Relaxed structures: YScInN3

Shear strain was applied to YScInN3 between [001] and [100]. The strain is the decrease of the right angle between them, in hundredths of a radian. Indices refer to the conventional cell of the ordered crystal (Imm2). Only the atoms relaxed in the strained cells.

YScInN3 (Imm2), +1.8% shear strain between [001] and [100], relaxed in PBEsol (VASP):
{"group": "Cm", "cell": {"a": 10.31, "b": 4.694, "c": 3.31, "beta": 107.69}, "sites": [["In", "2a", 0.3307, 0, 0.326], ["N", "2a", 0.0123, 0.5, 0.019], ["N", "2a", 0.1678, 0, 0.6648], ["N", "2a", 0.3248, 0.5, 0.3273], ["Sc", "2a", 0.1663, 0.5, 0.6646], ["Y", "2a", 0.4982, 0.5, 0.9982]]}

YScInN3 (Imm2), +1.8% shear strain between [001] and [100], relaxed in r2SCAN+rVV10 (VASP):
{"group": "Cm", "cell": {"a": 10.358, "b": 4.717, "c": 3.321, "beta": 107.66}, "sites": [["In", "2a", 0.331, 0, 0.3269], ["N", "2a", 0.0103, 0.5, 0.0164], ["N", "2a", 0.1689, 0, 0.6661], ["N", "2a", 0.3245, 0.5, 0.3265], ["Sc", "2a", 0.1668, 0.5, 0.6655], ["Y", "2a", 0.4985, 0.5, 0.9986]]}

YScInN3 (Imm2), +3.6% shear strain between [001] and [100], relaxed in PBEsol (VASP):
{"group": "Cm", "cell": {"a": 10.254, "b": 4.694, "c": 3.311, "beta": 106.76}, "sites": [["In", "2a", 0.3301, 0, 0.32], ["N", "2a", 0.0129, 0.5, 0.0265], ["N", "2a", 0.1679, 0, 0.6621], ["N", "2a", 0.3251, 0.5, 0.3306], ["Sc", "2a", 0.166, 0.5, 0.6626], ["Y", "2a", 0.498, 0.5, 0.9982]]}

YScInN3 (Imm2), +3.6% shear strain between [001] and [100], relaxed in r2SCAN+rVV10 (VASP):
{"group": "Cm", "cell": {"a": 10.302, "b": 4.717, "c": 3.321, "beta": 106.73}, "sites": [["In", "2a", 0.3304, 0, 0.3213], ["N", "2a", 0.011, 0.5, 0.0237], ["N", "2a", 0.169, 0, 0.6636], ["N", "2a", 0.3248, 0.5, 0.3292], ["Sc", "2a", 0.1665, 0.5, 0.6637], ["Y", "2a", 0.4983, 0.5, 0.9984]]}

YScInN3 (Imm2), +5.4% shear strain between [001] and [100], relaxed in PBEsol (VASP):
{"group": "Cm", "cell": {"a": 10.199, "b": 4.694, "c": 3.311, "beta": 105.82}, "sites": [["In", "2a", 0.329, 0, 0.312], ["N", "2a", 0.014, 0.5, 0.0356], ["N", "2a", 0.1682, 0, 0.6598], ["N", "2a", 0.3258, 0.5, 0.335], ["Sc", "2a", 0.1654, 0.5, 0.6598], ["Y", "2a", 0.4976, 0.5, 0.9978]]}

YScInN3 (Imm2), +5.4% shear strain between [001] and [100], relaxed in r2SCAN+rVV10 (VASP):
{"group": "Cm", "cell": {"a": 10.247, "b": 4.717, "c": 3.322, "beta": 105.79}, "sites": [["In", "2a", 0.3295, 0, 0.3143], ["N", "2a", 0.012, 0.5, 0.0322], ["N", "2a", 0.1692, 0, 0.6612], ["N", "2a", 0.3253, 0.5, 0.3326], ["Sc", "2a", 0.166, 0.5, 0.6615], ["Y", "2a", 0.498, 0.5, 0.9981]]}
